Relaxed structures: TiPd2Zn3

In TiPd2Zn3, one Zn atom in 12 (next to 5 Pd, 1 Ti and 8 Zn) was replaced by Li, Al or Ag. All runs used one cell of 24 atoms, in which the atoms and the lattice relaxed.

TiPd2Zn3 (P4mm), spin-polarized, relaxed in PBEsol:
{"group": "P4mm", "cell": {"a": 3.171, "c": 8.502}, "sites": [["Pd", "1a", 0, 0, 0.6603], ["Pd", "1b", 0.5, 0.5, 0.164], ["Ti", "1a", 0, 0, 0.9987], ["Zn", "1a", 0, 0, 0.3347], ["Zn", "1b", 0.5, 0.5, 0.4992], ["Zn", "1b", 0.5, 0.5, 0.8209]]}

TiPd2Zn3 (P4mm), spin-polarized, relaxed in HISS (doubtful):
{"group": "P4mm", "cell": {"a": 3.162, "c": 8.869}, "sites": [["Pd", "1a", 0, 0, 0.1723], ["Pd", "1b", 0.5, 0.5, 0.659], ["Ti", "1b", 0.5, 0.5, 0.9998], ["Zn", "1a", 0, 0, 0.4998], ["Zn", "1a", 0, 0, 0.8141], ["Zn", "1b", 0.5, 0.5, 0.3329]]}

Li substituting for Zn (next to 5 Pd, 1 Ti and 8 Zn) in TiPd2Zn3 (P4mm), 1 in 12, spin-polarized, relaxed in PBEsol:
{"group": "I4mm", "cell": {"a": 6.317, "c": 17.092}, "sites": [["Li", "2a", 0, 0, 0.3314], ["Pd", "2a", 0, 0, 0.1676], ["Pd", "2a", 0, 0, 0.6709], ["Pd", "4b", 0, 0.5, 0.1702], ["Pd", "8c", 0.2496, 0.2496, 0.9181], ["Ti", "2a", 0, 0, 0.0002], ["Ti", "2a", 0, 0, 0.5007], ["Ti", "4b", 0, 0.5, 0.4996], ["Zn", "2a", 0, 0, 0.8315], ["Zn", "4b", 0, 0.5, 0.3326], ["Zn", "8c", 0.2486, 0.2486, 0.2512], ["Zn", "8c", 0.2487, 0.2487, 0.59]]}

Li substituting for Zn (next to 5 Pd, 1 Ti and 8 Zn) in TiPd2Zn3 (P4mm), 1 in 12, spin-polarized, relaxed in HISS (doubtful):
{"group": "I4mm", "cell": {"a": 6.338, "c": 17.588}, "sites": [["Li", "2a", 0, 0, 0.3322], ["Pd", "2a", 0, 0, 0.1667], ["Pd", "2a", 0, 0, 0.673], ["Pd", "4b", 0, 0.5, 0.1707], ["Pd", "8c", 0.2472, 0.2472, 0.4143], ["Ti", "2a", 0, 0, 0.4999], ["Ti", "2a", 0, 0, 0.9993], ["Ti", "4b", 0, 0.5, 0.4993], ["Zn", "2a", 0, 0, 0.833], ["Zn", "4b", 0, 0.5, 0.3331], ["Zn", "8c", 0.2468, 0.2468, 0.2513], ["Zn", "8c", 0.2473, 0.2473, 0.5928]]}

Li substituting for Zn (next to 5 Pd, 1 Ti and 8 Zn) in TiPd2Zn3 (P4mm), 1 in 12, spin-polarized, relaxed in HSE06 (doubtful):
{"group": "I4mm", "cell": {"a": 6.338, "c": 17.604}, "sites": [["Li", "2a", 0, 0, 0.3332], ["Pd", "2a", 0, 0, 0.167], ["Pd", "2a", 0, 0, 0.6717], ["Pd", "4b", 0, 0.5, 0.1704], ["Pd", "8c", 0.2496, 0.2496, 0.417], ["Ti", "2a", 0, 0, 0.5], ["Ti", "2a", 0, 0, 0.9992], ["Ti", "4b", 0, 0.5, 0.4991], ["Zn", "2a", 0, 0, 0.8327], ["Zn", "4b", 0, 0.5, 0.334], ["Zn", "8c", 0.247, 0.247, 0.2506], ["Zn", "8c", 0.2486, 0.2486, 0.5907]]}

Al substituting for Zn (next to 5 Pd, 1 Ti and 8 Zn) in TiPd2Zn3 (P4mm), 1 in 12, spin-polarized, relaxed in PBEsol:
{"group": "I4mm", "cell": {"a": 6.349, "c": 17.033}, "sites": [["Al", "2a", 0, 0, 0.3326], ["Pd", "2a", 0, 0, 0.1791], ["Pd", "2a", 0, 0, 0.664], ["Pd", "4b", 0, 0.5, 0.1693], ["Pd", "8c", 0.2443, 0.2443, 0.4172], ["Ti", "2a", 0, 0, 0.5044], ["Ti", "2a", 0, 0, 0.9989], ["Ti", "4b", 0, 0.5, 0.001], ["Zn", "2a", 0, 0, 0.8361], ["Zn", "4b", 0, 0.5, 0.3323], ["Zn", "8c", 0.2409, 0.2409, 0.7493], ["Zn", "8c", 0.2425, 0.2425, 0.0895]]}

Al substituting for Zn (next to 5 Pd, 1 Ti and 8 Zn) in TiPd2Zn3 (P4mm), 1 in 12, spin-polarized, relaxed in HISS (doubtful):
{"group": "I4mm", "cell": {"a": 6.275, "c": 18.211}, "sites": [["Al", "2a", 0, 0, 0.3333], ["Pd", "2a", 0, 0, 0.1872], ["Pd", "2a", 0, 0, 0.6605], ["Pd", "4b", 0, 0.5, 0.1721], ["Pd", "8c", 0.2424, 0.2424, 0.4101], ["Ti", "2a", 0, 0, 0.5045], ["Ti", "2a", 0, 0, 0.998], ["Ti", "4b", 0, 0.5, 0.4993], ["Zn", "2a", 0, 0, 0.8381], ["Zn", "4b", 0, 0.5, 0.3315], ["Zn", "8c", 0.236, 0.236, 0.7493], ["Zn", "8c", 0.2365, 0.2365, 0.0948]]}

Al substituting for Zn (next to 5 Pd, 1 Ti and 8 Zn) in TiPd2Zn3 (P4mm), 1 in 12, spin-polarized, relaxed in HSE06 (doubtful):
{"group": "I4mm", "cell": {"a": 6.28, "c": 18.117}, "sites": [["Al", "2a", 0, 0, 0.3327], ["Pd", "2a", 0, 0, 0.1865], ["Pd", "2a", 0, 0, 0.6592], ["Pd", "4b", 0, 0.5, 0.1711], ["Pd", "8c", 0.2406, 0.2406, 0.4129], ["Ti", "2a", 0, 0, 0.5048], ["Ti", "2a", 0, 0, 0.9975], ["Ti", "4b", 0, 0.5, 0.4993], ["Zn", "2a", 0, 0, 0.8401], ["Zn", "4b", 0, 0.5, 0.3327], ["Zn", "8c", 0.2353, 0.2353, 0.7489], ["Zn", "8c", 0.2366, 0.2366, 0.0925]]}

Ag substituting for Zn (next to 5 Pd, 1 Ti and 8 Zn) in TiPd2Zn3 (P4mm), 1 in 12, spin-polarized, relaxed in PBEsol:
{"group": "I4mm", "cell": {"a": 6.365, "c": 17.066}, "sites": [["Ag", "2a", 0, 0, 0.3307], ["Pd", "2a", 0, 0, 0.1624], ["Pd", "2a", 0, 0, 0.6717], ["Pd", "4b", 0, 0.5, 0.1696], ["Pd", "8c", 0.2406, 0.2406, 0.9211], ["Ti", "2a", 0, 0, 0.004], ["Ti", "2a", 0, 0, 0.4971], ["Ti", "4b", 0, 0.5, 0.0006], ["Zn", "2a", 0, 0, 0.8307], ["Zn", "4b", 0, 0.5, 0.3336], ["Zn", "8c", 0.244, 0.244, 0.5895], ["Zn", "8c", 0.2493, 0.2493, 0.2493]]}

Ag substituting for Zn (next to 5 Pd, 1 Ti and 8 Zn) in TiPd2Zn3 (P4mm), 1 in 12, spin-polarized, relaxed in HSE06 (doubtful):
{"group": "I4mm", "cell": {"a": 6.376, "c": 17.636}, "sites": [["Ag", "2a", 0, 0, 0.3307], ["Pd", "2a", 0, 0, 0.1615], ["Pd", "2a", 0, 0, 0.6724], ["Pd", "4b", 0, 0.5, 0.1694], ["Pd", "8c", 0.241, 0.241, 0.9222], ["Ti", "2a", 0, 0, 0.0031], ["Ti", "2a", 0, 0, 0.4963], ["Ti", "4b", 0, 0.5, 0.0003], ["Zn", "2a", 0, 0, 0.8322], ["Zn", "4b", 0, 0.5, 0.3353], ["Zn", "8c", 0.244, 0.244, 0.5895], ["Zn", "8c", 0.2478, 0.2478, 0.2478]]}
